Crystal record: ZnCd2O3 (Cmc21)

This crystal was modelled from ZnO (P63mc) by replacing 66.7% of the Zn by Cd in an ordered pattern.

How was it computed?
Our DFT code relaxed the cell in r2SCAN, with our DFT code's soft PAW datasets, plane waves to 500 eV, Gaussian smearing of 0.02 eV. A copy was also relaxed with the hybrid HSE06 (our DFT code) and PBEsol (our DFT code).

Computing times, on virtual CPUs of a shared AMD EPYC server
Method | k-points | One run
r2SCAN (our DFT code) | 5×6×6 | 2.8 min on 1 CPU
r2SCAN (VASP) | 5×6×6 | not given
PBEsol (our DFT code) | 5×6×6 | 93 s on 1 CPU
r2SCAN+rVV10 (our DFT code) | 5×6×6 | 95 s on 1 CPU
mTASK (VASP) | 5×6×6 | not given
CAM-B3LYP (VASP) | 3×3×3 | not given
HSE06 (our DFT code) | 3×3×3 | 3.3 min on 1 CPU
One run is the wall time to compute the 12-atom cell from scratch, at fixed geometry with those k-points, plus any analysis of its bands, orbitals and charges, which differs between methods. Semilocal runs correct the energies, forces and stresses of HSE06 (our DFT code) for a coarse k-mesh, and a single run's time leaves them out.

The HSE06 k-mesh is coarse, which can put its gap about 0.05 eV off.

Where are the atoms?
The crystal is orthorhombic (Cmc21). Its primitive cell in extended XYZ format, in Å:
12
Lattice="0 0 -5.4565 5.2733 -3.0393 0 0 -6.0785 0" pbc="T T T"
O 5.138 -7.164 -3.275
O 1.893 -7.164 -3.275
O 3.516 -3.875 -3.505
O 1.893 -4.993 -0.547
O 3.516 -2.203 -0.777
O 5.138 -4.993 -0.547
Cd 5.228 -7.13 -0.045
Cd 1.803 -1.051 -0.045
Cd 1.803 -5.027 -2.773
Cd 5.228 -5.027 -2.773
Zn 3.516 -4.014 -0.02
Zn 3.516 -2.064 -2.748

What does the calculation predict?
Property | Method and value
Band gap (eV) | r2SCAN gives 0.35, HSE06 gives 1.42, PBEsol gives 0.00
Formation energy (eV/atom) | r2SCAN gives −1.330, HSE06 gives −1.197, PBEsol gives −1.166
Volume per atom (Å³) | r2SCAN gives 14.58, HSE06 gives 14.66, PBEsol gives 14.46
Bulk modulus (GPa) | PBEsol gives 116

In r2SCAN the gap is direct in this ordered cell; the valence edge is mainly O p; the conduction edge is mainly Cd s and O s. CAM-B3LYP typically makes a semiconductor's gap 2.5 eV too wide. The hybrid CAM-B3LYP in the program VASP disagrees on the band gap, giving 4.32 eV. Local-orbital PBEsol in the program SIESTA has no result, as it relaxes the crystal to another structure.

What is known of its stability?
At 0 K, r2SCAN finds no imaginary vibration at the zone centre.